Relaxed structures from a DFT study of interstitial Mn in Si2ON2 (Cmc21)

They can include metastable forms and reference structures, such as a clean host or a free molecule. Learned potentials proposed many of the starting structures, and made any amorphous part.

A periodic cell (MnN64O32Si64, charge +1, atomic moments summing to 3.8 μB), relaxed in r2SCAN:
161
Lattice="-8.8846 0 9.712 8.8846 0 9.712 -8.8846 11.0019 0" pbc="T T T"
N -6.39 7.572 0.756
Si -2.873 1.924 2.442
Si -6.021 7.425 2.429
Si -7.314 10.175 2.435
Si -1.601 4.682 2.459
O -4.448 7.098 2.674
O -8.885 9.852 2.669
N -1.934 0.69 3.183
N 1.934 0.69 3.184
N -2.518 3.439 3.193
N -6.946 6.187 3.186
N -6.385 8.939 3.181
Si -1.571 0.833 4.865
Si 1.571 0.833 4.865
Si -6.023 3.58 4.855
Si -2.884 3.583 4.875
Si -7.317 6.335 4.857
Si -1.576 6.333 4.865
Si -11.755 9.083 4.856
Si -6.014 9.084 4.856
O 0 1.163 5.107
O -4.454 3.911 5.115
O -8.884 6.667 5.112
O -4.444 9.409 5.103
N -6.386 2.067 5.606
N -2.507 2.07 5.615
N 2.507 2.07 5.615
N -6.964 4.815 5.61
N -1.946 4.821 5.614
N -6.381 7.57 5.608
N -2.5 7.574 5.612
N -10.826 10.322 5.61
N -6.944 10.322 5.611
Si -6.006 1.92 7.27
Si -2.868 1.921 7.292
Si 2.868 1.921 7.292
Si -7.311 4.675 7.281
Si -1.572 4.673 7.289
Si 1.571 4.673 7.289
Si -11.76 7.428 7.279
Si -6.009 7.428 7.279
Si -2.87 7.42 7.285
Si -10.455 10.174 7.285
Si -7.315 10.174 7.285
Si -1.572 10.168 7.277
O -4.442 1.59 7.536
O 4.442 1.59 7.537
O 0 4.345 7.531
O -4.442 7.094 7.533
O -8.885 9.844 7.531
O -8.885 4.331 7.595
N -6.941 0.684 8.034
N -1.939 0.682 8.04
N 1.939 0.682 8.04
N -6.371 3.436 8.025
N -2.508 3.436 8.042
N 2.507 3.436 8.042
N -10.827 6.184 8.037
N -6.942 6.184 8.037
N -1.941 6.184 8.041
N 1.941 6.184 8.041
N -11.385 8.932 8.038
N -6.384 8.932 8.038
N -2.498 8.933 8.037
Si -7.285 0.81 9.699
Si -1.571 0.827 9.714
Si 1.571 0.827 9.714
Si 7.284 0.811 9.7
Si -6.001 3.579 9.693
Si -2.868 3.582 9.716
Si 2.868 3.582 9.717
Si -1.57 6.329 9.714
Si 1.57 6.329 9.714
Si -10.457 6.353 9.702
Si -7.313 6.353 9.702
Si -14.901 9.073 9.709
Si -11.762 9.085 9.709
Si -6.007 9.084 9.709
Si -2.868 9.073 9.709
O -8.885 1.222 9.957
O 0 1.152 9.966
O -4.448 3.918 9.973
O 4.448 3.918 9.974
O -8.885 6.668 9.958
O 0 6.655 9.962
O -13.334 9.41 9.961
O -4.436 9.41 9.96
Mn -8.88 3.334 10.346
N -7.01 4.792 10.45
N -6.414 2.084 10.473
N -2.504 2.069 10.465
N 2.505 2.068 10.465
N 6.412 2.083 10.473
N -10.761 4.792 10.451
N -1.944 4.821 10.47
N 1.944 4.821 10.47
N -11.4 7.562 10.465
N -6.369 7.562 10.465
N -2.495 7.572 10.468
N -15.84 10.319 10.464
N -10.829 10.316 10.467
N -6.94 10.316 10.467
N -1.93 10.319 10.463
Si -2.867 1.923 12.139
Si 2.867 1.923 12.139
Si -1.571 4.676 12.142
Si 1.571 4.676 12.143
Si -11.766 7.433 12.143
Si -6.004 7.432 12.143
Si -2.865 7.424 12.141
Si -10.456 10.175 12.139
Si -7.314 10.174 12.14
Si -1.572 10.175 12.147
Si -6.012 1.924 12.153
Si -7.286 4.679 12.17
O -4.444 1.593 12.371
O 4.443 1.593 12.373
O 0 4.348 12.387
O -8.886 4.364 12.404
O -4.437 7.097 12.386
O -8.885 9.845 12.386
N -1.941 0.683 12.893
N 1.94 0.683 12.893
N -6.368 3.439 12.905
N -2.501 3.434 12.893
N 2.501 3.434 12.894
N -10.838 6.191 12.898
N -6.933 6.189 12.897
N -1.939 6.187 12.899
N -11.388 8.936 12.893
N -6.382 8.935 12.893
N -2.501 8.939 12.893
Si -1.57 0.827 14.564
Si 1.57 0.827 14.564
Si -6.001 3.583 14.587
Si -2.862 3.58 14.567
Si -7.309 6.333 14.576
Si -1.567 6.335 14.569
Si -11.758 9.083 14.567
Si -6.012 9.082 14.567
O 0 1.154 14.816
O -4.431 3.911 14.827
O -8.885 6.652 14.805
O -4.441 9.409 14.815
N -2.499 2.067 15.318
N -6.939 4.821 15.326
N -1.921 4.815 15.322
N -6.384 7.573 15.323
N -2.504 7.57 15.32
N -10.827 10.32 15.321
N -6.942 10.32 15.321
Si -2.88 1.921 16.982
Si -1.573 4.675 16.993
Si -6.014 7.42 16.996
Si -7.313 10.168 16.989
O -4.443 7.094 17.245
O -8.885 9.858 17.25
N -1.944 0.684 17.746
N -2.514 3.436 17.737
N -6.386 8.933 17.748
Si -2.884 3.578 19.405

A periodic cell (MnN64O32Si64, charge -1, atomic moments summing to 3.7 μB), relaxed in r2SCAN:
161
Lattice="-8.8846 0 9.712 8.8846 0 9.712 -8.8846 11.0019 0" pbc="T T T"
N -6.39 7.556 0.753
Si -2.873 1.925 2.417
Si -1.575 4.669 2.428
Si -6.005 7.425 2.423
Si -7.31 10.175 2.427
O -4.437 7.086 2.679
O -8.885 9.824 2.706
N -1.928 0.697 3.148
N 1.928 0.697 3.148
N -2.509 3.433 3.18
N -6.941 6.184 3.18
N -6.365 8.935 3.168
Si -1.575 0.82 4.841
Si 1.574 0.82 4.841
Si -6.023 3.574 4.852
Si -2.878 3.564 4.859
Si -7.291 6.338 4.851
Si -1.573 6.314 4.864
Si -11.771 9.118 4.853
Si -5.998 9.119 4.853
O 0 1.178 5.056
O -4.453 3.909 5.099
O -8.885 6.775 5.091
O -4.421 9.404 5.108
N -6.384 2.07 5.619
N -2.507 2.056 5.6
N 2.507 2.056 5.6
N -6.968 4.822 5.603
N -1.948 4.805 5.613
N -6.387 7.588 5.608
N -2.493 7.559 5.618
N -10.806 10.317 5.55
N -6.964 10.317 5.551
Mn -8.885 9.027 5.749
Si -5.989 1.919 7.288
Si -2.829 1.861 7.285
Si 2.828 1.861 7.285
Si -7.31 4.679 7.291
Si -1.578 4.65 7.286
Si 1.578 4.651 7.286
Si -2.873 7.413 7.288
Si -11.744 7.461 7.301
Si -6.025 7.461 7.301
Si -1.573 10.172 7.291
O -4.423 1.579 7.528
O 4.423 1.579 7.528
O 0 4.347 7.524
O -8.885 4.353 7.53
O -4.449 7.103 7.521
Si -10.135 10.047 7.456
Si -7.634 10.047 7.456
N -6.93 0.681 8.039
N -1.862 0.657 8.019
N 1.861 0.658 8.019
N -6.375 3.437 8.032
N -2.495 3.406 8.031
N 2.496 3.406 8.032
N -10.829 6.188 8.038
N -6.94 6.188 8.038
N -1.951 6.166 8.04
N 1.951 6.166 8.04
N -2.489 8.922 8.041
N -11.384 8.94 8.071
N -6.385 8.941 8.07
O -8.885 10 8.659
Si -7.312 0.831 9.709
Si -1.523 0.802 9.702
Si 1.523 0.802 9.703
Si 7.312 0.831 9.709
Si -2.861 3.549 9.704
Si 2.861 3.549 9.704
Si -11.764 3.583 9.707
Si -6.005 3.583 9.707
Si -10.46 6.339 9.716
Si -7.309 6.338 9.716
Si -1.574 6.312 9.711
Si 1.575 6.312 9.711
Si -14.91 9.07 9.714
Si -11.762 9.091 9.727
Si -6.007 9.091 9.727
Si -2.859 9.07 9.714
O -8.885 1.164 9.944
O -4.433 3.902 9.95
O 4.433 3.901 9.951
O -8.884 6.64 9.96
O 0 6.638 9.952
O -13.347 9.386 9.976
O -4.423 9.385 9.975
O 0 1.236 10.108
N -2.501 2.048 10.455
N 2.501 2.049 10.455
N -6.381 2.072 10.455
N 6.381 2.072 10.456
N -10.835 4.82 10.466
N -6.934 4.82 10.466
N -1.943 4.804 10.464
N 1.942 4.804 10.465
N -11.384 7.571 10.482
N -6.384 7.57 10.482
N -2.495 7.556 10.465
N -15.848 10.312 10.458
N -10.895 10.346 10.513
N -6.874 10.346 10.513
N -1.921 10.312 10.458
Si -6.011 1.925 12.129
Si -2.864 1.91 12.125
Si 2.864 1.91 12.125
Si -7.309 4.67 12.14
Si -1.575 4.666 12.136
Si 1.574 4.666 12.136
Si -11.747 7.42 12.149
Si -6.022 7.42 12.149
Si -2.88 7.424 12.135
Si -10.462 10.178 12.147
Si -7.308 10.179 12.147
Si -1.576 10.175 12.139
O -4.441 1.599 12.378
O 4.441 1.599 12.378
O -8.885 4.343 12.376
O 0 4.361 12.393
O -4.447 7.086 12.391
O -8.885 9.857 12.384
N -1.948 0.683 12.914
N 1.948 0.683 12.914
N -6.375 3.434 12.892
N -2.493 3.425 12.892
N 2.493 3.426 12.893
N -10.823 6.176 12.903
N -6.946 6.176 12.902
N -1.944 6.184 12.892
N -11.369 8.922 12.911
N -6.4 8.923 12.911
N -2.519 8.935 12.88
Si -1.571 0.83 14.577
Si 1.571 0.83 14.577
Si -6.007 3.564 14.571
Si -2.862 3.574 14.564
Si -7.311 6.314 14.576
Si -1.594 6.338 14.563
Si -11.738 9.073 14.577
Si -6.031 9.073 14.577
O 0 1.163 14.83
O -4.432 3.909 14.81
O -8.884 6.636 14.823
O -4.463 9.404 14.82
N -2.5 2.07 15.331
N -6.936 4.805 15.325
N -1.917 4.821 15.315
N -6.391 7.559 15.33
N -2.497 7.588 15.32
N -10.816 10.318 15.331
N -6.954 10.318 15.33
Si -2.896 1.919 17
Si -1.575 4.679 17.003
Si -6.011 7.413 17
Si -7.312 10.172 17.003
O -4.435 7.103 17.233
O -8.885 9.858 17.258
N -2.51 3.436 17.744
N -1.955 0.681 17.751
N -6.395 8.922 17.753

A periodic cell (MnN64O32Si64, charge -3), relaxed in r2SCAN:
161
Lattice="-8.8846 0 9.712 8.8846 0 9.712 -8.8846 11.0019 0" pbc="T T T"
Si -2.88 3.569 0.001
N -6.385 7.559 0.751
O -8.886 8.92 2.177
Si -2.89 1.881 2.442
Si -1.587 4.667 2.421
Si -6.062 7.471 2.444
Si -10.122 10.079 2.445
Si -7.65 10.079 2.445
O -4.471 7.129 2.678
Mn 0 0.878 2.976
N -2.06 0.642 3.184
N 2.06 0.644 3.187
N -2.512 3.436 3.16
N -6.943 6.178 3.185
N -6.441 8.952 3.194
Si -2.835 3.516 4.85
Si -1.581 6.325 4.847
Si -11.716 9.118 4.839
Si -6.053 9.119 4.839
Si -1.244 0.785 4.858
Si 1.246 0.786 4.859
Si -5.998 3.574 4.858
Si -7.305 6.337 4.857
Si -2.891 9.081 4.866
O -4.421 3.865 5.097
O -8.885 6.62 5.122
O -4.456 9.398 5.1
N -2.413 2.044 5.587
N 2.413 2.045 5.588
N -6.394 2.07 5.614
N -6.919 4.821 5.612
N -1.946 4.816 5.594
N -6.383 7.571 5.606
N -2.5 7.568 5.612
N -10.793 10.301 5.627
N -6.975 10.302 5.627
O 0.001 1.029 6.043
Si -2.824 1.903 7.233
Si 2.824 1.904 7.234
Si -6.003 1.923 7.287
Si -7.306 4.678 7.28
Si -1.578 4.667 7.268
Si 1.577 4.668 7.269
Si -11.746 7.443 7.276
Si -6.024 7.444 7.276
Si -2.88 7.427 7.288
Si -10.421 10.185 7.277
Si -7.348 10.186 7.277
Si -1.579 10.181 7.304
O -4.424 1.621 7.486
O 4.424 1.621 7.486
O -8.885 4.353 7.514
O 0 4.383 7.518
O -4.451 7.098 7.527
O -8.884 9.781 7.663
N -6.383 3.438 8.038
N -2.481 3.42 8.032
N 2.48 3.421 8.032
N -10.827 6.188 8.037
N -6.943 6.188 8.037
N -1.965 6.174 8.031
N 1.964 6.175 8.032
N -11.385 8.939 8.043
N -6.384 8.94 8.043
N -2.501 8.931 8.042
N -6.946 0.697 8.052
N -1.988 0.656 8.072
N 1.989 0.656 8.073
Si -1.579 0.812 9.712
Si 1.579 0.812 9.713
Si -6.005 3.569 9.714
Si -2.857 3.568 9.699
Si 2.856 3.569 9.7
Si -10.463 6.336 9.711
Si -7.306 6.337 9.711
Si -1.581 6.327 9.706
Si 1.581 6.328 9.706
Si -14.938 9.097 9.74
Si -11.774 9.085 9.705
Si -5.996 9.085 9.705
Si -2.832 9.096 9.74
Si -7.309 0.813 9.754
Si 7.308 0.813 9.753
O -4.43 3.906 9.938
O 4.43 3.906 9.938
O 0 6.604 9.899
O 0 1.111 9.966
O -8.885 1.231 10.017
O -8.885 6.651 9.962
O -13.345 9.402 9.956
O -4.424 9.401 9.956
N -6.353 2.065 10.46
N -2.469 2.075 10.475
N 2.469 2.076 10.475
N 6.352 2.065 10.46
N -10.835 4.821 10.457
N -6.934 4.822 10.457
N -1.95 4.817 10.465
N 1.949 4.817 10.465
N -11.395 7.571 10.47
N -6.375 7.571 10.47
N -2.5 7.559 10.463
N -15.881 10.306 10.459
N -10.846 10.314 10.487
N -6.923 10.314 10.488
N -1.889 10.306 10.458
Si -2.84 1.931 12.143
Si 2.84 1.932 12.143
Si -7.298 4.667 12.134
Si -1.573 4.682 12.137
Si 1.572 4.682 12.137
Si -11.782 7.429 12.142
Si -5.988 7.429 12.142
Si -10.46 10.166 12.15
Si -5.995 1.881 12.155
Si -2.823 7.471 12.155
Si -7.31 10.166 12.15
O -4.399 1.627 12.374
O 4.399 1.627 12.375
O -8.885 4.346 12.365
O 0 4.342 12.366
O -4.414 7.129 12.39
O -8.885 9.829 12.384
N -1.919 0.683 12.902
N 1.919 0.683 12.902
N -6.372 3.437 12.873
N -2.479 3.437 12.905
N 2.478 3.437 12.905
N -10.84 6.186 12.884
N -6.93 6.187 12.884
N -1.942 6.178 12.897
N -11.388 8.932 12.907
N -6.381 8.933 12.907
N -2.445 8.952 12.906
Si -1.574 0.822 14.581
Si 1.573 0.823 14.581
Si -6.049 3.518 14.562
Si -2.886 3.574 14.57
Si -7.304 6.326 14.56
Si -1.579 6.336 14.569
Si -5.994 9.082 14.578
O 0 1.138 14.84
O -4.463 3.866 14.81
O -8.885 6.653 14.789
O -4.428 9.398 14.813
N -2.491 2.069 15.326
N -6.939 4.817 15.307
N -1.966 4.82 15.324
N -6.384 7.569 15.324
N -2.502 7.57 15.318
N -10.84 10.319 15.336
N -6.93 10.319 15.337
Si -2.882 1.923 16.999
Si -1.579 4.678 16.992
Si -6.005 7.427 17
Si -7.306 10.181 17.017
O -4.434 7.099 17.239
O -8.885 9.86 17.23
N -2.502 3.437 17.749
N -1.939 0.696 17.764
N -6.384 8.931 17.755

A periodic cell (MnN64O32Si64, charge -2, atomic moments summing to 1.3 μB), relaxed in r2SCAN:
161
Lattice="-8.8846 0 9.712 8.8846 0 9.712 -8.8846 11.0019 0" pbc="T T T"
N -6.391 7.568 0.757
O -8.885 9.047 2.31
Si -2.874 1.872 2.437
Si -1.585 4.662 2.424
Si -6.048 7.466 2.444
Si -10.198 10.102 2.417
Si -7.573 10.103 2.417
O -4.464 7.12 2.678
Mn 0 1.079 3.051
N -1.963 0.635 3.167
N 1.964 0.636 3.168
N -2.496 3.413 3.169
N -6.944 6.184 3.186
N -6.416 8.966 3.183
Si -11.713 9.129 4.844
Si -6.056 9.13 4.843
Si -1.253 0.854 4.932
Si 1.253 0.854 4.932
Si -2.842 3.529 4.855
Si -6 3.579 4.857
Si -7.306 6.34 4.858
Si -1.579 6.325 4.852
Si -2.895 9.081 4.863
O -4.423 3.875 5.094
O -8.885 6.626 5.119
O -4.461 9.411 5.105
N -2.441 2.049 5.6
N 2.441 2.049 5.6
N -6.394 2.073 5.611
N -6.92 4.824 5.613
N -1.944 4.814 5.601
N -6.39 7.584 5.605
N -2.505 7.567 5.611
N -10.768 10.318 5.617
N -7.001 10.318 5.618
O 0 1.065 6.091
Si -6.009 1.926 7.282
Si -2.84 1.907 7.256
Si 2.84 1.908 7.257
Si -7.308 4.68 7.281
Si -1.576 4.669 7.276
Si 1.576 4.669 7.277
Si -11.747 7.443 7.275
Si -6.023 7.443 7.275
Si -2.88 7.425 7.286
Si -10.422 10.184 7.284
Si -7.347 10.184 7.284
Si -1.578 10.176 7.292
O -4.434 1.619 7.501
O 4.433 1.618 7.501
O -8.885 4.353 7.515
O 0 4.378 7.528
O -4.451 7.097 7.524
O -8.884 9.785 7.664
N -6.946 0.693 8.039
N -6.387 3.436 8.04
N -2.485 3.424 8.039
N 2.485 3.424 8.04
N -10.827 6.189 8.038
N -6.943 6.189 8.038
N -1.96 6.178 8.036
N 1.959 6.178 8.036
N -11.39 8.942 8.04
N -6.379 8.942 8.04
N -2.5 8.932 8.04
N -1.992 0.657 8.075
N 1.992 0.657 8.075
Si -7.313 0.823 9.725
Si -1.579 0.815 9.718
Si 1.58 0.815 9.718
Si 7.313 0.822 9.725
Si -11.762 3.571 9.714
Si -6.008 3.571 9.714
Si -2.861 3.571 9.708
Si 2.86 3.571 9.708
Si -10.463 6.335 9.712
Si -7.307 6.335 9.712
Si -1.579 6.329 9.71
Si 1.578 6.329 9.711
Si -14.932 9.093 9.731
Si -11.773 9.085 9.707
Si -5.996 9.085 9.707
Si -2.838 9.093 9.73
O -4.435 3.903 9.95
O 4.434 3.903 9.95
O 0 6.623 9.921
O 0 1.124 9.965
O -8.885 1.237 9.986
O -8.885 6.648 9.966
O -13.347 9.409 9.96
O -4.423 9.408 9.96
N -15.888 10.312 10.448
N -1.882 10.312 10.448
N -6.363 2.061 10.462
N -2.487 2.07 10.478
N 2.487 2.071 10.478
N 6.362 2.06 10.461
N -10.833 4.819 10.461
N -6.936 4.819 10.462
N -1.947 4.818 10.469
N 1.946 4.818 10.469
N -11.397 7.57 10.469
N -6.373 7.57 10.469
N -2.494 7.568 10.469
N -10.843 10.313 10.485
N -6.926 10.313 10.486
Si -6.011 1.873 12.15
Si -2.861 1.923 12.146
Si 2.861 1.923 12.146
Si -7.301 4.662 12.137
Si -1.574 4.68 12.142
Si 1.574 4.68 12.142
Si -11.776 7.425 12.142
Si -5.994 7.425 12.142
Si -2.837 7.466 12.156
Si -10.461 10.165 12.15
Si -7.309 10.166 12.15
O -4.427 1.591 12.392
O 4.427 1.592 12.393
O -8.885 4.332 12.371
O 0 4.345 12.379
O -4.421 7.119 12.39
O -8.885 9.838 12.389
N -1.932 0.681 12.901
N 1.932 0.681 12.901
N -6.388 3.414 12.881
N -2.496 3.435 12.9
N 2.496 3.436 12.899
N -10.841 6.177 12.888
N -6.929 6.177 12.889
N -1.941 6.184 12.898
N -11.39 8.929 12.905
N -6.379 8.929 12.905
N -2.469 8.966 12.895
Si -1.575 0.823 14.576
Si 1.575 0.823 14.576
Si -6.042 3.53 14.568
Si -2.885 3.579 14.569
Si -7.305 6.326 14.564
Si -1.579 6.34 14.57
Si -5.989 9.082 14.575
O 0 1.138 14.828
O -4.462 3.876 14.806
O -8.885 6.653 14.794
O -4.423 9.412 14.818
N -2.491 2.072 15.323
N -6.941 4.815 15.313
N -1.965 4.825 15.325
N -6.379 7.568 15.323
N -2.495 7.584 15.317
N -10.841 10.318 15.33
N -6.929 10.318 15.33
Si -2.876 1.926 16.994
Si -1.578 4.68 16.994
Si -6.005 7.425 16.999
Si -7.307 10.177 17.005
O -4.434 7.097 17.237
O -8.885 9.856 17.228
N -1.939 0.692 17.751
N -2.499 3.436 17.752
N -6.385 8.932 17.752

A periodic cell (MnN64O32Si64, atomic moments summing to 3.1 μB), relaxed in r2SCAN:
161
Lattice="-8.8846 0 9.712 8.8846 0 9.712 -8.8846 11.0019 0" pbc="T T T"
N -6.385 7.577 0.758
Si -2.874 1.94 2.444
Si -6.002 7.425 2.429
Si -7.313 10.179 2.434
O -4.434 7.087 2.676
O -8.883 9.85 2.685
N -1.939 0.689 3.18
N 1.94 0.691 3.179
N -2.515 3.437 3.193
N -6.938 6.189 3.186
N -6.374 8.942 3.177
Si -1.547 6.318 4.844
Si -1.572 0.836 4.859
Si 1.574 0.838 4.858
Si -6.023 3.577 4.857
Si -2.879 3.587 4.863
Si -7.313 6.336 4.856
Si -11.761 9.086 4.853
Si -6.005 9.088 4.853
O 0.001 1.15 5.107
O -4.457 3.9 5.115
O -8.884 6.671 5.104
O -4.434 9.411 5.098
N -6.39 2.065 5.611
N -2.501 2.071 5.617
N 2.502 2.073 5.617
N -6.963 4.816 5.61
N -1.98 4.835 5.629
N -6.378 7.575 5.604
N -2.501 7.559 5.6
N -10.83 10.323 5.608
N -6.936 10.325 5.608
Si -6.008 1.925 7.279
Si -2.866 1.925 7.289
Si 2.867 1.927 7.289
Si -7.308 4.681 7.286
Si -1.574 4.679 7.284
Si 1.576 4.681 7.283
Si -11.762 7.429 7.277
Si -6.006 7.432 7.276
Si -2.863 7.419 7.274
Si -10.457 10.173 7.282
Si -7.31 10.175 7.282
Si -1.571 10.171 7.279
O -4.441 1.594 7.538
O 4.441 1.594 7.537
O 0.001 4.352 7.522
O -4.437 7.1 7.528
O -8.883 9.844 7.524
O -8.883 4.338 7.599
N -6.946 0.688 8.037
N -1.939 0.681 8.039
N 1.94 0.683 8.038
N -6.373 3.439 8.033
N -2.497 3.434 8.045
N 2.5 3.436 8.045
N -10.823 6.193 8.025
N -6.944 6.196 8.025
N -1.94 6.187 8.047
N 1.941 6.189 8.047
N -11.391 8.936 8.038
N -6.375 8.939 8.038
N -2.494 8.933 8.036
Si -7.3 0.839 9.706
Si -1.572 0.822 9.713
Si 1.574 0.824 9.713
Si 7.3 0.837 9.706
Si -11.771 3.599 9.708
Si -5.995 3.601 9.708
Si -2.859 3.582 9.717
Si 2.862 3.583 9.716
Si -10.458 6.343 9.701
Si -7.308 6.345 9.701
Si -1.57 6.334 9.717
Si 1.571 6.335 9.717
Si -14.909 9.083 9.709
Si -11.768 9.077 9.713
Si -5.999 9.08 9.712
Si -2.858 9.081 9.709
O -8.883 6.679 9.939
O 0.001 1.143 9.965
O -8.885 1.3 9.963
O -4.434 3.927 9.972
O 4.437 3.928 9.971
O 0.001 6.664 9.966
O -13.339 9.42 9.96
O -4.427 9.421 9.959
Mn -8.882 3.626 10.432
N -10.754 4.796 10.435
N -7.009 4.8 10.436
N -6.396 2.091 10.471
N -2.498 2.067 10.466
N 2.501 2.068 10.466
N 6.396 2.088 10.471
N -1.935 4.822 10.471
N 1.938 4.823 10.471
N -11.401 7.557 10.459
N -6.366 7.561 10.459
N -2.499 7.575 10.47
N -15.856 10.331 10.459
N -10.832 10.312 10.464
N -6.934 10.315 10.465
N -1.911 10.328 10.459
Si -2.865 1.919 12.139
Si 2.867 1.921 12.14
Si -1.57 4.677 12.145
Si 1.573 4.678 12.145
Si -11.736 7.388 12.144
Si -6.031 7.391 12.144
Si -2.881 7.423 12.141
Si -10.459 10.162 12.138
Si -7.309 10.164 12.138
Si -1.569 10.177 12.146
Si -6.009 1.942 12.155
Si -10.252 4.585 12.245
Si -7.513 4.589 12.245
O -4.439 1.59 12.373
O 4.44 1.59 12.375
O 0.001 4.356 12.396
O -4.449 7.087 12.389
O -8.883 9.845 12.377
N -1.944 0.674 12.893
N 1.944 0.676 12.893
N -6.366 3.44 12.904
N -2.493 3.43 12.895
N 2.496 3.431 12.895
N -10.78 6.166 12.871
N -6.988 6.17 12.872
N -1.946 6.187 12.898
N -11.378 8.917 12.888
N -6.388 8.92 12.889
N -2.508 8.94 12.889
O -8.883 4.44 13.244
Si -1.571 0.821 14.565
Si 1.572 0.823 14.565
Si -6.004 3.589 14.575
Si -2.859 3.576 14.568
Si -7.336 6.321 14.557
Si -1.569 6.335 14.569
Si -11.748 9.067 14.561
Si -6.018 9.069 14.562
O 0.001 1.15 14.813
O -4.425 3.9 14.826
O -4.448 9.41 14.811
O -8.884 6.7 14.89
N -2.494 2.064 15.323
N -6.902 4.837 15.341
N -1.919 4.814 15.322
N -6.383 7.562 15.312
N -2.505 7.572 15.316
N -10.824 10.314 15.32
N -6.943 10.316 15.321
Si -2.876 1.923 16.991
Si -1.574 4.678 16.997
Si -6.02 7.42 16.986
Si -7.312 10.172 16.992
O -4.446 7.1 17.24
O -8.884 9.861 17.25
N -1.938 0.686 17.749
N -2.509 3.436 17.745
N -6.387 8.935 17.748

A periodic cell (MnN64O32Si64, charge +2, atomic moments summing to 4.7 μB), relaxed in r2SCAN:
161
Lattice="-8.8846 0 9.712 8.8846 0 9.712 -8.8846 11.0019 0" pbc="T T T"
N -6.386 7.568 0.757
Si -2.878 1.915 2.438
Si -1.603 4.671 2.444
Si -6.013 7.42 2.43
Si -7.317 10.169 2.439
O -4.44 7.081 2.678
O -8.885 9.847 2.688
N -1.935 0.689 3.177
N 1.935 0.689 3.177
N -2.516 3.436 3.182
N -6.943 6.181 3.186
N -6.376 8.937 3.178
Si -6.029 3.574 4.848
Si -1.57 0.828 4.859
Si 1.57 0.827 4.86
Si -2.89 3.582 4.868
Si -7.318 6.336 4.854
Si -1.574 6.332 4.857
Si -11.758 9.082 4.854
Si -6.011 9.082 4.854
O 0 1.165 5.1
O -4.46 3.917 5.109
O -8.884 6.668 5.118
O -4.441 9.407 5.104
N -6.386 2.063 5.603
N -2.509 2.068 5.604
N 2.509 2.067 5.604
N -6.984 4.804 5.614
N -1.945 4.819 5.6
N -6.378 7.566 5.606
N -2.502 7.565 5.605
N -10.823 10.318 5.607
N -6.946 10.317 5.608
Si -6.005 1.904 7.263
Si -2.863 1.92 7.283
Si 2.863 1.92 7.283
Si -7.297 4.68 7.283
Si -1.57 4.673 7.277
Si 1.569 4.673 7.277
Si -11.77 7.434 7.273
Si -6 7.435 7.274
Si -2.867 7.417 7.282
Si -10.455 10.169 7.282
Si -7.315 10.169 7.282
Si -1.571 10.159 7.273
O -4.44 1.605 7.539
O 4.44 1.606 7.539
O 0 4.34 7.514
O -4.438 7.087 7.533
O -8.885 9.835 7.532
O -8.885 4.312 7.719
N -6.938 0.676 8.029
N -1.94 0.679 8.034
N 1.94 0.679 8.034
N -6.399 3.416 8.043
N -2.496 3.433 8.033
N 2.496 3.433 8.033
N -10.83 6.187 8.027
N -6.939 6.186 8.028
N -1.937 6.18 8.034
N 1.936 6.18 8.034
N -11.395 8.933 8.039
N -6.375 8.934 8.039
N -2.497 8.928 8.036
Si -7.283 0.812 9.692
Si -1.57 0.819 9.708
Si 1.57 0.819 9.708
Si 7.283 0.812 9.691
Si -5.947 3.567 9.69
Si -2.834 3.581 9.71
Si 2.834 3.581 9.71
Si 5.947 3.568 9.69
Si -1.565 6.335 9.707
Si 1.565 6.335 9.708
Si -10.466 6.36 9.69
Si -7.302 6.36 9.69
Si -14.912 9.072 9.71
Si -11.774 9.086 9.709
Si -5.995 9.085 9.709
Si -2.857 9.072 9.709
O -8.885 1.338 9.895
Mn -8.884 3.517 9.892
O 0 1.141 9.961
O -4.415 3.936 9.97
O 4.416 3.936 9.97
O -8.884 6.62 9.953
O 0 6.677 9.952
O -13.345 9.414 9.967
O -4.424 9.414 9.967
N -10.746 4.759 10.414
N -7.022 4.759 10.414
N -6.409 2.087 10.465
N -2.496 2.066 10.458
N 2.496 2.066 10.458
N 6.409 2.087 10.465
N -1.921 4.822 10.464
N 1.921 4.822 10.464
N -11.402 7.556 10.463
N -6.367 7.556 10.463
N -2.498 7.568 10.469
N -15.867 10.321 10.46
N -10.834 10.311 10.463
N -6.935 10.311 10.464
N -1.902 10.32 10.46
Si -6.006 1.915 12.15
Si -2.859 1.921 12.132
Si 2.859 1.92 12.132
Si -1.565 4.674 12.14
Si 1.566 4.674 12.14
Si -11.762 7.429 12.143
Si -6.007 7.429 12.143
Si -2.871 7.419 12.142
Si -10.456 10.17 12.135
Si -7.314 10.17 12.135
O -8.884 4.254 12.215
Si -7.282 4.671 12.156
Si -1.568 10.169 12.151
O -4.438 1.595 12.361
O 4.439 1.595 12.361
O 0 4.345 12.402
O -4.444 7.081 12.39
O -8.885 9.839 12.378
N -1.94 0.679 12.889
N 1.939 0.679 12.889
N -6.368 3.436 12.894
N -2.497 3.431 12.889
N 2.498 3.432 12.889
N -10.81 6.179 12.877
N -6.959 6.179 12.878
N -1.941 6.182 12.898
N -11.385 8.93 12.891
N -6.384 8.93 12.892
N -2.509 8.937 12.889
Si -1.567 0.821 14.56
Si 1.567 0.821 14.56
Si -5.994 3.581 14.58
Si -2.856 3.575 14.56
Si -7.31 6.332 14.57
Si -1.565 6.336 14.566
Si -11.757 9.078 14.565
Si -6.012 9.079 14.566
O 0 1.156 14.819
O -4.424 3.917 14.82
O -8.884 6.647 14.795
O -4.444 9.407 14.816
N -2.499 2.063 15.315
N -6.94 4.818 15.312
N -1.9 4.804 15.326
N -6.382 7.565 15.318
N -2.506 7.566 15.318
N -10.823 10.315 15.317
N -6.946 10.315 15.317
Si -2.879 1.905 16.975
Si -1.588 4.68 16.995
Si -6.018 7.417 16.995
Si -7.314 10.159 16.986
O -4.446 7.087 17.245
O -8.885 9.857 17.251
N -1.947 0.676 17.741
N -6.388 8.929 17.748
N -2.485 3.416 17.755
